Relaxed structures: Ti4CN3

One point defect at a time was put into Ti4CN3: N vacancy (site 1 of 2); C-on-N antisite (site 1 of 2). The perfect cell has 32 atoms. Its lattice was held, and the atoms relaxed.

A neutral N vacancy (site 1 of 2) in Ti4CN3 (Cmmm), 32-atom cell, relaxed in PBE (VASP):
{"group": "Immm", "cell": {"a": 6.039, "b": 8.547, "c": 12.068}, "sites": [["C", "2a", 0, 0, 0], ["C", "2c", 0, 0, 0.5], ["C", "4i", 0, 0, 0.2495], ["N", "2d", 0, 0.5, 0], ["N", "4j", 0, 0.5, 0.2512], ["N", "16o", 0.2491, 0.2508, 0.3757], ["Ti", "4g", 0, 0.2409, 0], ["Ti", "4h", 0, 0.2383, 0.5], ["Ti", "8l", 0, 0.2528, 0.2502], ["Ti", "8m", 0.2411, 0, 0.1296], ["Ti", "8m", 0.2492, 0.5, 0.1249]]}

A neutral C-on-N antisite (site 1 of 2) in Ti4CN3 (Cmmm), 32-atom cell, relaxed in PBE (VASP):
{"group": "Immm", "cell": {"a": 6.039, "b": 8.547, "c": 12.068}, "sites": [["C", "2a", 0, 0, 0], ["C", "2b", 0, 0.5, 0.5], ["C", "2c", 0, 0, 0.5], ["C", "4i", 0, 0, 0.2509], ["N", "2d", 0, 0.5, 0], ["N", "4j", 0, 0.5, 0.2494], ["N", "16o", 0.2494, 0.2506, 0.1254], ["Ti", "4g", 0, 0.2476, 0], ["Ti", "4h", 0, 0.2513, 0.5], ["Ti", "8l", 0, 0.2468, 0.2499], ["Ti", "8m", 0.2483, 0, 0.3754], ["Ti", "8m", 0.2494, 0, 0.1249]]}
